Relaxed structures: Mo

In pure Mo, one Mo atom in 32 was replaced by Li or Cd. All runs used one cell of 32 atoms, in which the atoms and the lattice relaxed.

Mo (Im-3m), relaxed in N12 (VASP):
{"group": "Im-3m", "cell": {"a": 3.139}, "sites": [["Mo", "2a", 0, 0, 0]]}

Li substituting for Mo in Mo (Im-3m), 1 in 32, relaxed in r2SCAN (our DFT code):
{"group": "Fm-3m", "cell": {"a": 12.576}, "sites": [["Li", "4a", 0, 0, 0], ["Mo", "4b", 0, 0, 0.5], ["Mo", "8c", 0.25, 0.25, 0.25], ["Mo", "24d", 0, 0.25, 0.25], ["Mo", "24e", 0, 0, 0.2473], ["Mo", "32f", 0.1243, 0.1243, 0.3757], ["Mo", "32f", 0.1261, 0.1261, 0.1261]]}

Li substituting for Mo in Mo (Im-3m), 1 in 32, relaxed in PBEsol (our DFT code):
{"group": "Fm-3m", "cell": {"a": 12.493}, "sites": [["Li", "4a", 0, 0, 0], ["Mo", "4b", 0, 0, 0.5], ["Mo", "8c", 0.25, 0.25, 0.25], ["Mo", "24d", 0, 0.25, 0.25], ["Mo", "24e", 0, 0, 0.2473], ["Mo", "32f", 0.1243, 0.1243, 0.3757], ["Mo", "32f", 0.1261, 0.1261, 0.1261]]}

Li substituting for Mo in Mo (Im-3m), 1 in 32, relaxed in N12 (VASP):
{"group": "Fm-3m", "cell": {"a": 12.529}, "sites": [["Li", "4a", 0, 0, 0], ["Mo", "4b", 0, 0, 0.5], ["Mo", "8c", 0.25, 0.25, 0.25], ["Mo", "24d", 0, 0.25, 0.25], ["Mo", "24e", 0, 0, 0.2469], ["Mo", "32f", 0.1243, 0.1243, 0.3757], ["Mo", "32f", 0.126, 0.126, 0.126]]}

Cd substituting for Mo in Mo (Im-3m), 1 in 32, relaxed in r2SCAN (our DFT code):
{"group": "Fm-3m", "cell": {"a": 12.628}, "sites": [["Cd", "4a", 0, 0, 0], ["Mo", "4b", 0, 0, 0.5], ["Mo", "8c", 0.25, 0.25, 0.25], ["Mo", "24d", 0, 0.25, 0.25], ["Mo", "24e", 0, 0, 0.2487], ["Mo", "32f", 0.124, 0.124, 0.376], ["Mo", "32f", 0.1285, 0.1285, 0.1285]]}

Cd substituting for Mo in Mo (Im-3m), 1 in 32, relaxed in PBEsol (our DFT code):
{"group": "Fm-3m", "cell": {"a": 12.544}, "sites": [["Cd", "4a", 0, 0, 0], ["Mo", "4b", 0, 0, 0.5], ["Mo", "8c", 0.25, 0.25, 0.25], ["Mo", "24d", 0, 0.25, 0.25], ["Mo", "24e", 0, 0, 0.2487], ["Mo", "32f", 0.124, 0.124, 0.376], ["Mo", "32f", 0.1285, 0.1285, 0.1285]]}

Cd substituting for Mo in Mo (Im-3m), 1 in 32, relaxed in N12 (VASP):
{"group": "Fm-3m", "cell": {"a": 12.583}, "sites": [["Cd", "4a", 0, 0, 0], ["Mo", "4b", 0, 0, 0.5], ["Mo", "8c", 0.25, 0.25, 0.25], ["Mo", "24d", 0, 0.25, 0.25], ["Mo", "24e", 0, 0, 0.2484], ["Mo", "32f", 0.1239, 0.1239, 0.3761], ["Mo", "32f", 0.1286, 0.1286, 0.1286]]}
